Computed properties of Sb4Al3P6As (R3m)

Sb4Al3P6As was derived from In4Al3P6As (R3m; itself made from InP by substitution) by replacing In by Sb.

VASP relaxed the cell in r2SCAN, with PBE PAW potentials (Al, P, As, Sb), a 450 eV cutoff, Gaussian smearing of 0.1 eV. A copy was also relaxed with PBEsol (VASP) and the machine-learned potential PET-OMat-S.

Computing times, on virtual CPUs of a shared Intel Xeon server
Method | k-points | One run
r2SCAN (VASP) | 9×9×9 | 4.9 min on 12 CPUs
PBEsol (VASP) | 9×9×9 | 3 min on 6 CPUs
MS-PBEl (VASP) | 9×9×9 | 9.2 min on 6 CPUs
HSE06 (VASP) | 5×5×5 | 62 min on 16 CPUs
PET-OMat-S | n/a | under 1 s on 1 CPU
One run is the wall time to compute the 14-atom cell from scratch, at fixed geometry with those k-points, plus any analysis of its bands, orbitals and charges, which differs between methods.

An atom moved by 1.3 Å as the cell relaxed, so its bonds may not be those that it was built with. The cell's proportions changed by 43% as it relaxed. A machine-learned potential finds that this structure, once disturbed, distorts and gains at least 61 meV per atom. The formation energy's elemental references include orthorhombic P. The density of states is a broadened average over interpolated bands, and can be 20% or more from the value at the Fermi level itself.

Formation energy (eV/atom): r2SCAN gives −0.116, PBEsol gives −0.019, PET-OMat-S gives −0.085
Volume per atom (Å³): r2SCAN gives 28.53, PBEsol gives 26.94, PET-OMat-S gives 28.49
Density of states within 0.4 eV of E_F (states/eV per atom): r2SCAN gives 0.26, PBEsol gives 0.27

It has no band gap in r2SCAN, and the states at the Fermi level are mainly P p, As p and Sb p.

At 0 K, PET-OMat-S finds a vibration that is very soft or unstable.

Trigonal, R3m (No. 160, hexagonal axes), with a = 3.782 Å, c = 96.736 Å
Al 3a (0, 0, 0.7338), 3a (0, 0, 0.4335), 3a (0, 0, 0.1332)
P 3a (0, 0, 0.7587), 3a (0, 0, 0.4585), 3a (0, 0, 0.1583), 3a (0, 0, 0.8808), 3a (0, 0, 0.6061), 3a (0, 0, 0.3310)
As 3a (0, 0, 0.0553)
Sb 3a (0, 0, 0.0121), 3a (0, 0, 0.8395), 3a (0, 0, 0.5620), 3a (0, 0, 0.2873)